Relaxed structures: Mg2Si

Biaxial strain was applied to Mg2Si in the (001) plane. Positive strain is tensile. The atoms and the rest of the lattice relaxed, so that the only stress is the imposed one.

Mg2Si (Fm-3m), -1% biaxial strain in the (001) plane, relaxed in HSE06 (VASP):
{"group": "I4/mmm", "cell": {"a": 4.431, "c": 6.354}, "sites": [["Mg", "4d", 0, 0.5, 0.25], ["Si", "2a", 0, 0, 0]]}

Mg2Si (Fm-3m), -1% biaxial strain in the (001) plane, relaxed in PBEsol (VASP):
{"group": "I4/mmm", "cell": {"a": 4.428, "c": 6.352}, "sites": [["Mg", "4d", 0, 0.5, 0.25], ["Si", "2a", 0, 0, 0]]}

Mg2Si (Fm-3m), -1% biaxial strain in the (001) plane, relaxed in r2SCAN (VASP):
{"group": "I4/mmm", "cell": {"a": 4.43, "c": 6.352}, "sites": [["Mg", "4d", 0, 0.5, 0.25], ["Si", "2a", 0, 0, 0]]}

Mg2Si (Fm-3m), -1% biaxial strain in the (001) plane, relaxed in LDA (Quantum ESPRESSO):
{"group": "I4/mmm", "cell": {"a": 4.382, "c": 6.287}, "sites": [["Mg", "4d", 0, 0.5, 0.25], ["Si", "2a", 0, 0, 0]]}

Mg2Si (Fm-3m), +1% biaxial strain in the (001) plane, relaxed in HSE06 (VASP):
{"group": "I4/mmm", "cell": {"a": 4.52, "c": 6.306}, "sites": [["Mg", "4d", 0, 0.5, 0.25], ["Si", "2a", 0, 0, 0]]}

Mg2Si (Fm-3m), +1% biaxial strain in the (001) plane, relaxed in PBEsol (VASP):
{"group": "I4/mmm", "cell": {"a": 4.517, "c": 6.299}, "sites": [["Mg", "4d", 0, 0.5, 0.25], ["Si", "2a", 0, 0, 0]]}

Mg2Si (Fm-3m), +1% biaxial strain in the (001) plane, relaxed in r2SCAN (VASP):
{"group": "I4/mmm", "cell": {"a": 4.519, "c": 6.305}, "sites": [["Mg", "4d", 0, 0.5, 0.25], ["Si", "2a", 0, 0, 0]]}

Mg2Si (Fm-3m), +1% biaxial strain in the (001) plane, relaxed in LDA (Quantum ESPRESSO):
{"group": "I4/mmm", "cell": {"a": 4.471, "c": 6.234}, "sites": [["Mg", "4d", 0, 0.5, 0.25], ["Si", "2a", 0, 0, 0]]}

Mg2Si (Fm-3m), +2% biaxial strain in the (001) plane, relaxed in HSE06 (VASP):
{"group": "I4/mmm", "cell": {"a": 4.565, "c": 6.283}, "sites": [["Mg", "4d", 0, 0.5, 0.25], ["Si", "2a", 0, 0, 0]]}

Mg2Si (Fm-3m), +2% biaxial strain in the (001) plane, relaxed in PBEsol (VASP):
{"group": "I4/mmm", "cell": {"a": 4.562, "c": 6.272}, "sites": [["Mg", "4d", 0, 0.5, 0.25], ["Si", "2a", 0, 0, 0]]}

Mg2Si (Fm-3m), +2% biaxial strain in the (001) plane, relaxed in r2SCAN (VASP):
{"group": "I4/mmm", "cell": {"a": 4.564, "c": 6.283}, "sites": [["Mg", "4d", 0, 0.5, 0.25], ["Si", "2a", 0, 0, 0]]}

Mg2Si (Fm-3m), +2% biaxial strain in the (001) plane, relaxed in LDA (Quantum ESPRESSO):
{"group": "I4/mmm", "cell": {"a": 4.515, "c": 6.207}, "sites": [["Mg", "4d", 0, 0.5, 0.25], ["Si", "2a", 0, 0, 0]]}

Mg2Si (Fm-3m), +2% biaxial strain in the (001) plane, other dimensions held, relaxed in HSE06 (VASP):
{"group": "I4/mmm", "cell": {"a": 4.565, "c": 6.329}, "sites": [["Mg", "4d", 0, 0.5, 0.25], ["Si", "2a", 0, 0, 0]]}

Mg2Si (Fm-3m), +2% biaxial strain in the (001) plane, other dimensions held, relaxed in PBEsol (VASP):
{"group": "I4/mmm", "cell": {"a": 4.562, "c": 6.325}, "sites": [["Mg", "4d", 0, 0.5, 0.25], ["Si", "2a", 0, 0, 0]]}

Mg2Si (Fm-3m), +2% biaxial strain in the (001) plane, other dimensions held, relaxed in r2SCAN (VASP):
{"group": "I4/mmm", "cell": {"a": 4.564, "c": 6.328}, "sites": [["Mg", "4d", 0, 0.5, 0.25], ["Si", "2a", 0, 0, 0]]}

Mg2Si (Fm-3m), +2% biaxial strain in the (001) plane, other dimensions held, relaxed in LDA (Quantum ESPRESSO):
{"group": "I4/mmm", "cell": {"a": 4.515, "c": 6.26}, "sites": [["Mg", "4d", 0, 0.5, 0.25], ["Si", "2a", 0, 0, 0]]}
